Relaxed structures: SiGe4C

Hydrostatic pressure was applied to SiGe4C. The atoms and the lattice relaxed at each pressure.

SiGe4C (P3m1), relaxed in vdW-DF3-opt2 (Quantum ESPRESSO):
{"group": "P3m1", "cell": {"a": 3.761, "c": 9.273}, "sites": [["C", "1b", "1/3", "2/3", 0.3365], ["Ge", "1a", 0, 0, 0.2741], ["Ge", "1b", "1/3", "2/3", 0.5514], ["Ge", "1c", "2/3", "1/3", 0.6559], ["Ge", "1c", "2/3", "1/3", 0.9189], ["Si", "1a", 0, 0, 0.0131]]}

SiGe4C (P3m1), at 1.5 GPa, relaxed in r2SCAN (our DFT code):
{"group": "P3m1", "cell": {"a": 3.727, "c": 9.193}, "sites": [["C", "1b", "1/3", "2/3", 0.3368], ["Ge", "1a", 0, 0, 0.2733], ["Ge", "1b", "1/3", "2/3", 0.5523], ["Ge", "1c", "2/3", "1/3", 0.6559], ["Ge", "1c", "2/3", "1/3", 0.9188], ["Si", "1a", 0, 0, 0.0129]]}

SiGe4C (P3m1), at 1.5 GPa, relaxed in PBEsol (our DFT code):
{"group": "P3m1", "cell": {"a": 3.716, "c": 9.204}, "sites": [["C", "1b", "1/3", "2/3", 0.3354], ["Ge", "1a", 0, 0, 0.2746], ["Ge", "1b", "1/3", "2/3", 0.5503], ["Ge", "1c", "2/3", "1/3", 0.6566], ["Ge", "1c", "2/3", "1/3", 0.9189], ["Si", "1a", 0, 0, 0.0144]]}

SiGe4C (P3m1), at 1.5 GPa, relaxed in vdW-DF3-opt2 (Quantum ESPRESSO):
{"group": "P3m1", "cell": {"a": 3.737, "c": 9.227}, "sites": [["C", "1b", "1/3", "2/3", 0.336], ["Ge", "1a", 0, 0, 0.2741], ["Ge", "1b", "1/3", "2/3", 0.5513], ["Ge", "1c", "2/3", "1/3", 0.6562], ["Ge", "1c", "2/3", "1/3", 0.9188], ["Si", "1a", 0, 0, 0.0135]]}

SiGe4C (P3m1), at 1.5 GPa, relaxed in HSE06 (our DFT code):
{"group": "P3m1", "cell": {"a": 3.722, "c": 9.202}, "sites": [["C", "1b", "1/3", "2/3", 0.3367], ["Ge", "1a", 0, 0, 0.2733], ["Ge", "1b", "1/3", "2/3", 0.5524], ["Ge", "1c", "2/3", "1/3", 0.6558], ["Ge", "1c", "2/3", "1/3", 0.9187], ["Si", "1a", 0, 0, 0.0132]]}

SiGe4C (P3m1), at 1.5 GPa, relaxed in LDA (CP2K):
{"group": "P3m1", "cell": {"a": 3.668, "c": 9.072}, "sites": [["C", "1b", "1/3", "2/3", 0.3371], ["Ge", "1a", 0, 0, 0.2735], ["Ge", "1b", "1/3", "2/3", 0.5524], ["Ge", "1c", "2/3", "1/3", 0.6554], ["Ge", "1c", "2/3", "1/3", 0.9181], ["Si", "1a", 0, 0, 0.0135]]}

SiGe4C (P3m1), at 3 GPa, relaxed in r2SCAN (our DFT code):
{"group": "P3m1", "cell": {"a": 3.708, "c": 9.153}, "sites": [["C", "1b", "1/3", "2/3", 0.3363], ["Ge", "1a", 0, 0, 0.2733], ["Ge", "1b", "1/3", "2/3", 0.5523], ["Ge", "1c", "2/3", "1/3", 0.6562], ["Ge", "1c", "2/3", "1/3", 0.9187], ["Si", "1a", 0, 0, 0.0132]]}

SiGe4C (P3m1), at 3 GPa, relaxed in PBEsol (our DFT code):
{"group": "P3m1", "cell": {"a": 3.694, "c": 9.166}, "sites": [["C", "1b", "1/3", "2/3", 0.3349], ["Ge", "1a", 0, 0, 0.2746], ["Ge", "1b", "1/3", "2/3", 0.5501], ["Ge", "1c", "2/3", "1/3", 0.6569], ["Ge", "1c", "2/3", "1/3", 0.9187], ["Si", "1a", 0, 0, 0.0147]]}

SiGe4C (P3m1), at 3 GPa, relaxed in vdW-DF3-opt2 (Quantum ESPRESSO):
{"group": "P3m1", "cell": {"a": 3.716, "c": 9.184}, "sites": [["C", "1b", "1/3", "2/3", 0.3356], ["Ge", "1a", 0, 0, 0.2742], ["Ge", "1b", "1/3", "2/3", 0.5512], ["Ge", "1c", "2/3", "1/3", 0.6565], ["Ge", "1c", "2/3", "1/3", 0.9187], ["Si", "1a", 0, 0, 0.0138]]}

SiGe4C (P3m1), at 3 GPa, relaxed in HSE06 (our DFT code):
{"group": "P3m1", "cell": {"a": 3.702, "c": 9.165}, "sites": [["C", "1b", "1/3", "2/3", 0.3363], ["Ge", "1a", 0, 0, 0.2734], ["Ge", "1b", "1/3", "2/3", 0.5522], ["Ge", "1c", "2/3", "1/3", 0.6561], ["Ge", "1c", "2/3", "1/3", 0.9186], ["Si", "1a", 0, 0, 0.0135]]}

SiGe4C (P3m1), at 3 GPa, relaxed in LDA (CP2K):
{"group": "P3m1", "cell": {"a": 3.648, "c": 9.037}, "sites": [["C", "1b", "1/3", "2/3", 0.3368], ["Ge", "1a", 0, 0, 0.2735], ["Ge", "1b", "1/3", "2/3", 0.5524], ["Ge", "1c", "2/3", "1/3", 0.6557], ["Ge", "1c", "2/3", "1/3", 0.9179], ["Si", "1a", 0, 0, 0.0138]]}

SiGe4C (P3m1), at 4.5 GPa, relaxed in r2SCAN (our DFT code):
{"group": "P3m1", "cell": {"a": 3.689, "c": 9.117}, "sites": [["C", "1b", "1/3", "2/3", 0.336], ["Ge", "1a", 0, 0, 0.2734], ["Ge", "1b", "1/3", "2/3", 0.5522], ["Ge", "1c", "2/3", "1/3", 0.6564], ["Ge", "1c", "2/3", "1/3", 0.9186], ["Si", "1a", 0, 0, 0.0134]]}

SiGe4C (P3m1), at 4.5 GPa, relaxed in PBEsol (our DFT code):
{"group": "P3m1", "cell": {"a": 3.674, "c": 9.132}, "sites": [["C", "1b", "1/3", "2/3", 0.3346], ["Ge", "1a", 0, 0, 0.2746], ["Ge", "1b", "1/3", "2/3", 0.5499], ["Ge", "1c", "2/3", "1/3", 0.6572], ["Ge", "1c", "2/3", "1/3", 0.9186], ["Si", "1a", 0, 0, 0.0151]]}

SiGe4C (P3m1), at 4.5 GPa, relaxed in vdW-DF3-opt2 (Quantum ESPRESSO):
{"group": "P3m1", "cell": {"a": 3.695, "c": 9.146}, "sites": [["C", "1b", "1/3", "2/3", 0.3352], ["Ge", "1a", 0, 0, 0.2742], ["Ge", "1b", "1/3", "2/3", 0.5511], ["Ge", "1c", "2/3", "1/3", 0.6568], ["Ge", "1c", "2/3", "1/3", 0.9186], ["Si", "1a", 0, 0, 0.0141]]}

SiGe4C (P3m1), at 4.5 GPa, relaxed in HSE06 (our DFT code):
{"group": "P3m1", "cell": {"a": 3.683, "c": 9.131}, "sites": [["C", "1b", "1/3", "2/3", 0.336], ["Ge", "1a", 0, 0, 0.2734], ["Ge", "1b", "1/3", "2/3", 0.5521], ["Ge", "1c", "2/3", "1/3", 0.6563], ["Ge", "1c", "2/3", "1/3", 0.9184], ["Si", "1a", 0, 0, 0.0138]]}

SiGe4C (P3m1), at 4.5 GPa, relaxed in LDA (CP2K):
{"group": "P3m1", "cell": {"a": 3.63, "c": 9.005}, "sites": [["C", "1b", "1/3", "2/3", 0.3364], ["Ge", "1a", 0, 0, 0.2735], ["Ge", "1b", "1/3", "2/3", 0.5523], ["Ge", "1c", "2/3", "1/3", 0.656], ["Ge", "1c", "2/3", "1/3", 0.9178], ["Si", "1a", 0, 0, 0.014]]}

SiGe4C (P3m1), at 6 GPa, relaxed in r2SCAN (our DFT code):
{"group": "P3m1", "cell": {"a": 3.671, "c": 9.084}, "sites": [["C", "1b", "1/3", "2/3", 0.3356], ["Ge", "1a", 0, 0, 0.2734], ["Ge", "1b", "1/3", "2/3", 0.5521], ["Ge", "1c", "2/3", "1/3", 0.6567], ["Ge", "1c", "2/3", "1/3", 0.9185], ["Si", "1a", 0, 0, 0.0137]]}

SiGe4C (P3m1), at 6 GPa, relaxed in PBEsol (our DFT code):
{"group": "P3m1", "cell": {"a": 3.655, "c": 9.101}, "sites": [["C", "1b", "1/3", "2/3", 0.3342], ["Ge", "1a", 0, 0, 0.2747], ["Ge", "1b", "1/3", "2/3", 0.5498], ["Ge", "1c", "2/3", "1/3", 0.6575], ["Ge", "1c", "2/3", "1/3", 0.9185], ["Si", "1a", 0, 0, 0.0154]]}

SiGe4C (P3m1), at 6 GPa, relaxed in vdW-DF3-opt2 (Quantum ESPRESSO):
{"group": "P3m1", "cell": {"a": 3.676, "c": 9.11}, "sites": [["C", "1b", "1/3", "2/3", 0.3348], ["Ge", "1a", 0, 0, 0.2742], ["Ge", "1b", "1/3", "2/3", 0.551], ["Ge", "1c", "2/3", "1/3", 0.657], ["Ge", "1c", "2/3", "1/3", 0.9185], ["Si", "1a", 0, 0, 0.0144]]}

SiGe4C (P3m1), at 6 GPa, relaxed in HSE06 (our DFT code):
{"group": "P3m1", "cell": {"a": 3.666, "c": 9.099}, "sites": [["C", "1b", "1/3", "2/3", 0.3356], ["Ge", "1a", 0, 0, 0.2735], ["Ge", "1b", "1/3", "2/3", 0.5519], ["Ge", "1c", "2/3", "1/3", 0.6566], ["Ge", "1c", "2/3", "1/3", 0.9183], ["Si", "1a", 0, 0, 0.0141]]}

SiGe4C (P3m1), at 6 GPa, relaxed in HISS (our DFT code):
{"group": "P3m1", "cell": {"a": 3.646, "c": 9.048}, "sites": [["C", "1b", "1/3", "2/3", 0.336], ["Ge", "1a", 0, 0, 0.2734], ["Ge", "1b", "1/3", "2/3", 0.5523], ["Ge", "1c", "2/3", "1/3", 0.6564], ["Ge", "1c", "2/3", "1/3", 0.9181], ["Si", "1a", 0, 0, 0.0138]]}

SiGe4C (P3m1), at 6 GPa, relaxed in LDA (CP2K):
{"group": "P3m1", "cell": {"a": 3.612, "c": 8.976}, "sites": [["C", "1b", "1/3", "2/3", 0.3361], ["Ge", "1a", 0, 0, 0.2735], ["Ge", "1b", "1/3", "2/3", 0.5521], ["Ge", "1c", "2/3", "1/3", 0.6563], ["Ge", "1c", "2/3", "1/3", 0.9177], ["Si", "1a", 0, 0, 0.0143]]}
